Relaxed structures: SnSi5N8

In SnSi5N8, every N atom was replaced by P or As. Each began in the structure of SnSi5N8, and the atoms and the lattice relaxed within its symmetry.

SnSi5N8 (Pm), relaxed in LDA (VASP) (doubtful: the result may have an error that comes from the set-up or the analysis):
{"group": "Pm", "cell": {"a": 7.672, "b": 2.977, "c": 7.831, "beta": 118.87}, "sites": [["N", "1a", 0.3075, 0, 0.654], ["N", "1a", 0.3283, 0, 0.0258], ["N", "1a", 0.6907, 0, 0.6314], ["N", "1a", 0.9747, 0, 0.3229], ["N", "1b", 0.0233, 0.5, 0.7054], ["N", "1b", 0.2936, 0.5, 0.3258], ["N", "1b", 0.6599, 0.5, 0.3232], ["N", "1b", 0.7269, 0.5, 0.0075], ["Si", "1a", 0.1621, 0, 0.7681], ["Si", "1a", 0.2287, 0, 0.4057], ["Si", "1b", 0.4025, 0.5, 0.1711], ["Si", "1b", 0.7626, 0.5, 0.5747], ["Si", "1b", 0.8392, 0.5, 0.2514], ["Sn", "1a", 0.6, 0, 0.8331]]}

SnSi5N8 (Pm), relaxed in r2SCAN+SOC (our DFT code) (doubtful: the result may have an error that comes from the set-up or the analysis):
{"group": "Pm", "cell": {"a": 7.718, "b": 2.985, "c": 7.854, "beta": 119.04}, "sites": [["N", "1a", 0.3073, 0, 0.6533], ["N", "1a", 0.3288, 0, 0.0284], ["N", "1a", 0.6978, 0, 0.6355], ["N", "1a", 0.9718, 0, 0.3181], ["N", "1b", 0.0272, 0.5, 0.7067], ["N", "1b", 0.293, 0.5, 0.3268], ["N", "1b", 0.6611, 0.5, 0.325], ["N", "1b", 0.7173, 0.5, 0.0045], ["Si", "1a", 0.1653, 0, 0.7702], ["Si", "1a", 0.225, 0, 0.4042], ["Si", "1b", 0.4032, 0.5, 0.1736], ["Si", "1b", 0.7674, 0.5, 0.5769], ["Si", "1b", 0.8357, 0.5, 0.2481], ["Sn", "1a", 0.5991, 0, 0.8288]]}

SnSi5P8 (Pm), unstable to distortion according to a learned potential, relaxed in PBEsol (our DFT code) (doubtful: the result may have an error that comes from the set-up or the analysis):
{"group": "Pm", "cell": {"a": 9.757, "b": 3.591, "c": 10.1, "beta": 118.73}, "sites": [["P", "1a", 0.0379, 0, 0.3542], ["P", "1a", 0.2903, 0, 0.9847], ["P", "1a", 0.6467, 0, 0.6688], ["P", "1a", 0.6662, 0, 0.3273], ["P", "1b", 0.3156, 0.5, 0.3065], ["P", "1b", 0.3291, 0.5, 0.6579], ["P", "1b", 0.7311, 0.5, 0.0294], ["P", "1b", 0.9769, 0.5, 0.6717], ["Si", "1a", 0.4132, 0, 0.2395], ["Si", "1a", 0.7806, 0, 0.1869], ["Si", "1a", 0.8139, 0, 0.5724], ["Si", "1b", 0.0723, 0.5, 0.5059], ["Si", "1b", 0.488, 0.5, 0.5577], ["Sn", "1b", 0.4382, 0.5, 0.9372]]}

SnSi5P8 (Pm), unstable to distortion according to a learned potential, relaxed in r2SCAN+SOC (our DFT code) (doubtful: the result may have an error that comes from the set-up or the analysis):
{"group": "Pm", "cell": {"a": 9.852, "b": 3.61, "c": 10.194, "beta": 118.65}, "sites": [["P", "1a", 0.0346, 0, 0.3556], ["P", "1a", 0.2969, 0, 0.9876], ["P", "1a", 0.6443, 0, 0.6652], ["P", "1a", 0.6665, 0, 0.3279], ["P", "1b", 0.3228, 0.5, 0.3077], ["P", "1b", 0.3282, 0.5, 0.6572], ["P", "1b", 0.7301, 0.5, 0.0345], ["P", "1b", 0.9715, 0.5, 0.6654], ["Si", "1a", 0.4165, 0, 0.2394], ["Si", "1a", 0.7802, 0, 0.1898], ["Si", "1a", 0.8103, 0, 0.5703], ["Si", "1b", 0.0746, 0.5, 0.5069], ["Si", "1b", 0.486, 0.5, 0.5588], ["Sn", "1b", 0.4375, 0.5, 0.9337]]}

SnSi5As8 (Pm), unstable to distortion according to a learned potential, relaxed in PBEsol (our DFT code) (doubtful: the result may have an error that comes from the set-up or the analysis):
{"group": "Pm", "cell": {"a": 9.943, "b": 3.702, "c": 10.091, "beta": 118.51}, "sites": [["As", "1a", 0.3257, 0, 0.6629], ["As", "1a", 0.3804, 0, 0.0038], ["As", "1a", 0.6086, 0, 0.5905], ["As", "1a", 0.9879, 0, 0.3994], ["As", "1b", 0.0084, 0.5, 0.7806], ["As", "1b", 0.2034, 0.5, 0.2376], ["As", "1b", 0.6592, 0.5, 0.3175], ["As", "1b", 0.8302, 0.5, 0.0039], ["Si", "1a", 0.1467, 0, 0.756], ["Si", "1a", 0.2319, 0, 0.3986], ["Si", "1b", 0.3937, 0.5, 0.1578], ["Si", "1b", 0.751, 0.5, 0.5794], ["Si", "1b", 0.8501, 0.5, 0.2453], ["Sn", "1a", 0.6228, 0, 0.8668]]}

SnSi5As8 (Pm), unstable to distortion according to a learned potential, relaxed in LDA (VASP) (doubtful: the result may have an error that comes from the set-up or the analysis):
{"group": "Pm", "cell": {"a": 9.892, "b": 3.684, "c": 10.039, "beta": 118.47}, "sites": [["As", "1a", 0.3267, 0, 0.6634], ["As", "1a", 0.3802, 0, 0.0031], ["As", "1a", 0.6078, 0, 0.5908], ["As", "1a", 0.9876, 0, 0.4002], ["As", "1b", 0.0079, 0.5, 0.7813], ["As", "1b", 0.202, 0.5, 0.2365], ["As", "1b", 0.6587, 0.5, 0.3171], ["As", "1b", 0.8336, 0.5, 0.0041], ["Si", "1a", 0.1459, 0, 0.7551], ["Si", "1a", 0.2319, 0, 0.3986], ["Si", "1b", 0.3929, 0.5, 0.1571], ["Si", "1b", 0.7504, 0.5, 0.5793], ["Si", "1b", 0.8503, 0.5, 0.245], ["Sn", "1a", 0.6241, 0, 0.8686]]}

SnSi5As8 (Pm), unstable to distortion according to a learned potential, relaxed in r2SCAN+SOC (our DFT code) (doubtful: the result may have an error that comes from the set-up or the analysis):
{"group": "Pm", "cell": {"a": 10.043, "b": 3.759, "c": 10.156, "beta": 118.67}, "sites": [["As", "1a", 0.3192, 0, 0.6584], ["As", "1a", 0.3829, 0, 0.0096], ["As", "1a", 0.6199, 0, 0.5958], ["As", "1a", 0.9857, 0, 0.3871], ["As", "1b", 0.0143, 0.5, 0.7775], ["As", "1b", 0.2153, 0.5, 0.2436], ["As", "1b", 0.6626, 0.5, 0.3231], ["As", "1b", 0.804, 0.5, 0.9983], ["Si", "1a", 0.1544, 0, 0.7638], ["Si", "1a", 0.2297, 0, 0.3962], ["Si", "1b", 0.4021, 0.5, 0.1634], ["Si", "1b", 0.7565, 0.5, 0.583], ["Si", "1b", 0.8438, 0.5, 0.2443], ["Sn", "1a", 0.6097, 0, 0.8559]]}
